Crystal record: Ti3Co2Ge2Si (Cmcm)

The starting structure is that of Zr3Co2Si3 (Cmcm), with the Si on one of its sites replaced by Ge, and Zr replaced by Ti.

Method
VASP relaxed the atoms and the lattice in PBE, with PBE PAW potentials (Si, Ti_pv, Co, Ge_d), a 520 eV cutoff, Gaussian smearing of 0.1 eV and 8×8×2 k-points along the computed cell's own vectors. The spins are collinear and spin–orbit coupling is left out, so no moment has an orbital part. An atom's moment is the part within a sphere round it, so the atoms' moments needn't add up to the cell's.

Computing times, on virtual CPUs of a shared server
Method | k-points | Work | Runs | Total CPU time
PBE (VASP) | 8×8×2 | 1 cell of 16 atoms, relaxed | 8 | 6.1 h
A total includes any relaxation, mostly from another method's geometry, and further runs for band edges, spin states, other properties or references, whose cells and meshes can differ.

The PBE formation energy is against the pure elements, each relaxed by the same method, and has no fitted corrections. In a test on known compounds, such values lay typically 0.05 eV per atom from measured enthalpies, and over 0.18 in one case of ten. It doesn't show whether the crystal is stable against other compounds.

Structure
The crystal is orthorhombic, Cmcm (No. 63), with a = 3.832 Å, b = 9.435 Å, c = 12.675 Å. These and the sites are of the conventional cell, and the computed one has 16 atoms.

Element | Site | Position | Spin moment in PBE (μB)
Si | 4c | 0, 0.6298, 1/4 | 0.00
Ti | 8f | 0, 0.0678, 0.1152 | 0.00
Ti | 4c | 0, 0.3431, 1/4 | 0.00
Co | 8f | 0, 0.2189, 0.6114 | 0.00
Ge | 8f | 0, 0.3751, 0.0384 | 0.00

Results
Net spin moment of the 16-atom cell: PBE gives 0.00 μB
Formation energy: PBE gives −0.592 eV/atom
Volume: PBE gives 14.32 Å³ per atom

In PBE the state given has no atom with a moment of 0.1 μB or more, and no gap or one of under 0.1 eV. Its spins started with sizes of 2.5 μB on Co. The crystal was first relaxed from a start with parallel spins, and two other patterns of signs were then tried at that geometry. Both ended with much the same moments as the first. An order that wasn't tried may lie lower. The relaxation kept the symmetry of the atoms and their starting spins. Any distortions of under 0.02 Å were then averaged out.